Relaxed structures: Co2Ni2GeSi3

A uniaxial stress strained Co2Ni2GeSi3 along [001]. Positive strain is tensile. Indices refer to the conventional cell of the ordered crystal (Pm). The atoms and the rest of the lattice relaxed, so that the only stress is the imposed one.

Co2Ni2GeSi3 (Pm), -2% uniaxial strain along [001], relaxed in PBEsol (VASP):
{"group": "Pm", "cell": {"a": 5.199, "b": 3.219, "c": 5.672, "beta": 90.1}, "sites": [["Co", "1b", 0.4936, 0.5, 0.3096], ["Co", "1b", 0.9897, 0.5, 0.1978], ["Ge", "1b", 0.3163, 0.5, 0.9256], ["Ni", "1a", 0.5118, 0, 0.6833], ["Ni", "1a", 0.9966, 0, 0.8068], ["Si", "1a", 0.1854, 0, 0.4175], ["Si", "1a", 0.6888, 0, 0.0897], ["Si", "1b", 0.8177, 0.5, 0.5696]]}

Co2Ni2GeSi3 (Pm), -1% uniaxial strain along [001], relaxed in PBEsol (VASP):
{"group": "Pm", "cell": {"a": 5.21, "b": 3.187, "c": 5.73, "beta": 90.06}, "sites": [["Co", "1b", 0.4942, 0.5, 0.3095], ["Co", "1b", 0.9902, 0.5, 0.1981], ["Ge", "1b", 0.3159, 0.5, 0.9282], ["Ni", "1a", 0.511, 0, 0.6841], ["Ni", "1a", 0.9959, 0, 0.8057], ["Si", "1a", 0.1861, 0, 0.4194], ["Si", "1a", 0.6895, 0, 0.0877], ["Si", "1b", 0.8172, 0.5, 0.5673]]}

Co2Ni2GeSi3 (Pm), +1% uniaxial strain along [001], relaxed in PBEsol (VASP):
{"group": "Pm", "cell": {"a": 5.223, "b": 3.131, "c": 5.845, "beta": 90.01}, "sites": [["Co", "1b", 0.4953, 0.5, 0.6909], ["Co", "1b", 0.9912, 0.5, 0.801], ["Ge", "1b", 0.3151, 0.5, 0.0675], ["Ni", "1a", 0.5095, 0, 0.3145], ["Ni", "1a", 0.9946, 0, 0.1965], ["Si", "1a", 0.1874, 0, 0.5773], ["Si", "1a", 0.6909, 0, 0.9157], ["Si", "1b", 0.8161, 0.5, 0.4366]]}

Co2Ni2GeSi3 (Pm), +2% uniaxial strain along [001], relaxed in PBEsol (VASP):
{"group": "Pm", "cell": {"a": 5.231, "b": 3.103, "c": 5.903, "beta": 90.05}, "sites": [["Co", "1b", 0.4958, 0.5, 0.6912], ["Co", "1b", 0.9918, 0.5, 0.8004], ["Ge", "1b", 0.3146, 0.5, 0.0656], ["Ni", "1a", 0.5087, 0, 0.3138], ["Ni", "1a", 0.994, 0, 0.1976], ["Si", "1a", 0.188, 0, 0.5757], ["Si", "1a", 0.6916, 0, 0.9173], ["Si", "1b", 0.8155, 0.5, 0.4384]]}

Co2Ni2GeSi3 (Pm), +2% uniaxial strain along [001], other dimensions held, relaxed in PBEsol (VASP):
{"group": "Pm", "cell": {"a": 5.217, "b": 3.158, "c": 5.903, "beta": 90.03}, "sites": [["Co", "1b", 0.4957, 0.5, 0.3078], ["Co", "1b", 0.9919, 0.5, 0.2007], ["Ge", "1b", 0.3146, 0.5, 0.9326], ["Ni", "1a", 0.5085, 0, 0.6861], ["Ni", "1a", 0.994, 0, 0.8023], ["Si", "1a", 0.188, 0, 0.4221], ["Si", "1a", 0.6919, 0, 0.085], ["Si", "1b", 0.8153, 0.5, 0.5634]]}
